Computed properties of IrCu3 (P4/nmm)

The starting structure is a calculated one from the Alexandria database (agm005542444).

Method
VASP relaxed the cell in r2SCAN, with PBE PAW potentials (Cu, Ir), a 500 eV cutoff, Gaussian smearing of 0.1 eV. A copy was also relaxed with PBEsol (VASP) and the machine-learned potential PET-OMat-S.

Computing times, on virtual CPUs of a shared Intel Xeon server
Method | k-points | One run
r2SCAN (VASP) | 14×14×3 | not given
r2SCAN (GPAW) | 14×14×3 | 2.3 min on 8 CPUs
PBEsol (VASP) | 14×14×3 | not given
PET-OMat-S | n/a | under 1 s on 1 CPU
One run is the wall time to compute the 8-atom cell from scratch, at fixed geometry with those k-points, plus any analysis of its bands, orbitals and charges, which differs between methods.

The density of states is a broadened average over interpolated bands, and can be 20% or more from the value at the Fermi level itself.

Structure
Tetragonal, P4/nmm (No. 129, origin choice 1), with a = 2.695 Å, c = 13.564 Å
Cu 2c (1/2, 0, 0.3223), 2c (0, 1/2, 0.4404), 2c (0, 1/2, 0.2036)
Ir 2c (1/2, 0, 0.0675)

Properties
Property | Method and value
Formation energy (eV/atom) | r2SCAN gives 0.036, PBEsol gives 0.043, PET-OMat-S gives 0.036
Volume per atom (Å³) | r2SCAN gives 12.32, PBEsol gives 12.16, PET-OMat-S gives 12.63
Bulk modulus (GPa) | PBEsol gives 201, PET-OMat-S gives 172
Density of states at E_F (states/eV per atom) | r2SCAN gives 0.39, PBEsol gives 0.43
Shear modulus (GPa) | PBEsol gives 89, PET-OMat-S gives 73
Debye temperature from elasticity (K) | PBEsol gives 378, PET-OMat-S gives 345
Highest phonon at Γ (cm⁻¹) | PBEsol gives 254, PET-OMat-S gives 242

It has no band gap in r2SCAN, and the states at the Fermi level are mainly Ir d and Cu d.

Stability
At 0 K, PBEsol finds no imaginary vibration at the zone centre. In r2SCAN it is unstable against its elements.